Relaxed structures: CaAg

In CaAg, one Ag atom in 12 was replaced by Cu or Ga. All runs used one cell of 24 atoms, in which the atoms and the lattice relaxed.

CaAg (Cmcm), relaxed in PBE (Quantum ESPRESSO):
{"group": "Cmcm", "cell": {"a": 4.099, "b": 11.386, "c": 4.679}, "sites": [["Ag", "4c", 0, 0.4246, 0.75], ["Ca", "4c", 0, 0.1413, 0.75]]}

Cu substituting for Ag in CaAg (Cmcm), 1 in 12, relaxed in PBE (Quantum ESPRESSO):
{"group": "Imm2", "cell": {"a": 9.289, "b": 12.309, "c": 11.338}, "sites": [["Ag", "2b", 0, 0.5, 0.9508], ["Ag", "4c", 0.2431, 0, 0.3035], ["Ag", "4d", 0, 0.1695, 0.9511], ["Ag", "4d", 0, 0.3367, 0.4511], ["Ag", "8e", 0.2491, 0.1661, 0.7994], ["Ca", "2a", 0, 0, 0.7304], ["Ca", "2b", 0, 0.5, 0.2323], ["Ca", "4c", 0.2467, 0, 0.0172], ["Ca", "4d", 0, 0.1679, 0.2347], ["Ca", "4d", 0, 0.3353, 0.7347], ["Ca", "8e", 0.2435, 0.165, 0.5158], ["Cu", "2a", 0, 0, 0.441]]}

Ga substituting for Ag in CaAg (Cmcm), 1 in 12, relaxed in PBE (Quantum ESPRESSO):
{"group": "Imm2", "cell": {"a": 9.358, "b": 12.252, "c": 11.394}, "sites": [["Ag", "2b", 0, 0.5, 0.9494], ["Ag", "4c", 0.2431, 0, 0.3031], ["Ag", "4d", 0, 0.167, 0.9494], ["Ag", "4d", 0, "1/3", 0.4499], ["Ag", "8e", 0.249, 0.1666, 0.7994], ["Ca", "2a", 0, 0, 0.7312], ["Ca", "2b", 0, 0.5, 0.2332], ["Ca", "4c", 0.2491, 0, 0.0168], ["Ca", "4d", 0, 0.1674, 0.2338], ["Ca", "4d", 0, 0.3357, 0.733], ["Ca", "8e", 0.2488, 0.1661, 0.5164], ["Ga", "2a", 0, 0, 0.4507]]}
